Relaxed structures: TiNb2Mo2N5

In TiNb2Mo2N5, every Mo atom was replaced by V, Ru or Ta. Each began in the structure of TiNb2Mo2N5, and the atoms and the lattice relaxed within its symmetry.

TiNb2Mo2N5 (P3m1), relaxed in r2SCAN:
{"group": "P3m1", "cell": {"a": 2.906, "c": 14.099}, "sites": [["Mo", "1a", 0, 0, 0.3995], ["Mo", "1a", 0, 0, 0.8031], ["N", "1c", "2/3", "1/3", 0.0978], ["N", "1c", "2/3", "1/3", 0.3029], ["N", "1c", "2/3", "1/3", 0.4985], ["N", "1c", "2/3", "1/3", 0.703], ["N", "1c", "2/3", "1/3", 0.8985], ["Nb", "1a", 0, 0, 0.197], ["Nb", "1a", 0, 0, 0.6009], ["Ti", "1a", 0, 0, 0.9989]]}

TiNb2Mo2N5 (P3m1), relaxed in PBEsol:
{"group": "P3m1", "cell": {"a": 2.887, "c": 14.013}, "sites": [["Mo", "1a", 0, 0, 0.3994], ["Mo", "1a", 0, 0, 0.8031], ["N", "1c", "2/3", "1/3", 0.0974], ["N", "1c", "2/3", "1/3", 0.3023], ["N", "1c", "2/3", "1/3", 0.4986], ["N", "1c", "2/3", "1/3", 0.7032], ["N", "1c", "2/3", "1/3", 0.899], ["Nb", "1a", 0, 0, 0.197], ["Nb", "1a", 0, 0, 0.601], ["Ti", "1a", 0, 0, 0.999]]}

TiNb2Mo2N5 (P3m1), relaxed in r2SCAN+SOC:
{"group": "P3m1", "cell": {"a": 2.906, "c": 14.101}, "sites": [["Mo", "1a", 0, 0, 0.3995], ["Mo", "1a", 0, 0, 0.8031], ["N", "1c", "2/3", "1/3", 0.0978], ["N", "1c", "2/3", "1/3", 0.3028], ["N", "1c", "2/3", "1/3", 0.4986], ["N", "1c", "2/3", "1/3", 0.703], ["N", "1c", "2/3", "1/3", 0.8985], ["Nb", "1a", 0, 0, 0.1969], ["Nb", "1a", 0, 0, 0.6009], ["Ti", "1a", 0, 0, 0.9989]]}

TiNb2V2N5 (P3m1), relaxed in PBEsol:
{"group": "P3m1", "cell": {"a": 2.842, "c": 13.636}, "sites": [["N", "1c", "2/3", "1/3", 0.0957], ["N", "1c", "2/3", "1/3", 0.3068], ["N", "1c", "2/3", "1/3", 0.4946], ["N", "1c", "2/3", "1/3", 0.7078], ["N", "1c", "2/3", "1/3", 0.8951], ["Nb", "1a", 0, 0, 0.1996], ["Nb", "1a", 0, 0, 0.6016], ["Ti", "1a", 0, 0, 0.9956], ["V", "1a", 0, 0, 0.4005], ["V", "1a", 0, 0, 0.8028]]}

TiNb2V2N5 (P3m1), relaxed in r2SCAN+SOC:
{"group": "P3m1", "cell": {"a": 2.861, "c": 13.71}, "sites": [["N", "1c", "2/3", "1/3", 0.0953], ["N", "1c", "2/3", "1/3", 0.3067], ["N", "1c", "2/3", "1/3", 0.4947], ["N", "1c", "2/3", "1/3", 0.7078], ["N", "1c", "2/3", "1/3", 0.8955], ["Nb", "1a", 0, 0, 0.1996], ["Nb", "1a", 0, 0, 0.6016], ["Ti", "1a", 0, 0, 0.9955], ["V", "1a", 0, 0, 0.4005], ["V", "1a", 0, 0, 0.8029]]}

TiNb2Ru2N5 (P3m1), unstable to distortion according to a learned potential, relaxed in PBEsol:
{"group": "P3m1", "cell": {"a": 2.909, "c": 13.847}, "sites": [["N", "1c", "2/3", "1/3", 0.0965], ["N", "1c", "2/3", "1/3", 0.2902], ["N", "1c", "2/3", "1/3", 0.5066], ["N", "1c", "2/3", "1/3", 0.7028], ["N", "1c", "2/3", "1/3", 0.912], ["Nb", "1a", 0, 0, 0.1983], ["Nb", "1a", 0, 0, 0.6011], ["Ru", "1a", 0, 0, 0.3986], ["Ru", "1a", 0, 0, 0.8003], ["Ti", "1a", 0, 0, 0.9935]]}

TiNb2Ru2N5 (P3m1), unstable to distortion according to a learned potential, relaxed in r2SCAN+SOC:
{"group": "P3m1", "cell": {"a": 2.94, "c": 14.007}, "sites": [["N", "1c", "2/3", "1/3", 0.0967], ["N", "1c", "2/3", "1/3", 0.287], ["N", "1c", "2/3", "1/3", 0.5078], ["N", "1c", "2/3", "1/3", 0.7109], ["N", "1c", "2/3", "1/3", 0.9172], ["Nb", "1a", 0, 0, 0.1981], ["Nb", "1a", 0, 0, 0.5987], ["Ru", "1a", 0, 0, 0.3983], ["Ru", "1a", 0, 0, 0.7928], ["Ti", "1a", 0, 0, 0.9926]]}

TiNb2Ta2N5 (P3m1), relaxed in PBEsol:
{"group": "P3m1", "cell": {"a": 2.92, "c": 14.123}, "sites": [["N", "1c", "2/3", "1/3", 0.0966], ["N", "1c", "2/3", "1/3", 0.2982], ["N", "1c", "2/3", "1/3", 0.4993], ["N", "1c", "2/3", "1/3", 0.703], ["N", "1c", "2/3", "1/3", 0.9028], ["Nb", "1a", 0, 0, 0.1952], ["Nb", "1a", 0, 0, 0.6015], ["Ta", "1a", 0, 0, 0.3984], ["Ta", "1a", 0, 0, 0.8046], ["Ti", "1a", 0, 0, 0.0003]]}

TiNb2Ta2N5 (P3m1), relaxed in r2SCAN+SOC:
{"group": "P3m1", "cell": {"a": 2.936, "c": 14.2}, "sites": [["N", "1c", "2/3", "1/3", 0.0963], ["N", "1c", "2/3", "1/3", 0.2984], ["N", "1c", "2/3", "1/3", 0.4991], ["N", "1c", "2/3", "1/3", 0.7034], ["N", "1c", "2/3", "1/3", 0.9028], ["Nb", "1a", 0, 0, 0.1953], ["Nb", "1a", 0, 0, 0.6015], ["Ta", "1a", 0, 0, 0.3984], ["Ta", "1a", 0, 0, 0.8047], ["Ti", "1a", 0, 0, 0.0003]]}

TiNb2Ta2N5 (P3m1), held on the lattice of TiNb2Mo2N5, relaxed in r2SCAN:
{"group": "P3m1", "cell": {"a": 2.906, "c": 14.099}, "sites": [["N", "1c", "2/3", "1/3", 0.0959], ["N", "1c", "2/3", "1/3", 0.2981], ["N", "1c", "2/3", "1/3", 0.4992], ["N", "1c", "2/3", "1/3", 0.7034], ["N", "1c", "2/3", "1/3", 0.9033], ["Nb", "1a", 0, 0, 0.1951], ["Nb", "1a", 0, 0, 0.6015], ["Ta", "1a", 0, 0, 0.3983], ["Ta", "1a", 0, 0, 0.8048], ["Ti", "1a", 0, 0, 0.0003]]}

TiNb2Ta2N5 (P3m1), held on the lattice of TiNb2Mo2N5, relaxed in PBEsol:
{"group": "P3m1", "cell": {"a": 2.887, "c": 14.013}, "sites": [["N", "1c", "2/3", "1/3", 0.0962], ["N", "1c", "2/3", "1/3", 0.2979], ["N", "1c", "2/3", "1/3", 0.4994], ["N", "1c", "2/3", "1/3", 0.703], ["N", "1c", "2/3", "1/3", 0.9034], ["Nb", "1a", 0, 0, 0.1951], ["Nb", "1a", 0, 0, 0.6015], ["Ta", "1a", 0, 0, 0.3983], ["Ta", "1a", 0, 0, 0.8048], ["Ti", "1a", 0, 0, 0.0003]]}

TiNb2Ta2N5 (P3m1), held on the lattice of TiNb2Mo2N5, relaxed in r2SCAN+SOC:
{"group": "P3m1", "cell": {"a": 2.906, "c": 14.101}, "sites": [["N", "1c", "2/3", "1/3", 0.0959], ["N", "1c", "2/3", "1/3", 0.2981], ["N", "1c", "2/3", "1/3", 0.4992], ["N", "1c", "2/3", "1/3", 0.7034], ["N", "1c", "2/3", "1/3", 0.9033], ["Nb", "1a", 0, 0, 0.1951], ["Nb", "1a", 0, 0, 0.6015], ["Ta", "1a", 0, 0, 0.3983], ["Ta", "1a", 0, 0, 0.8048], ["Ti", "1a", 0, 0, 0.0003]]}
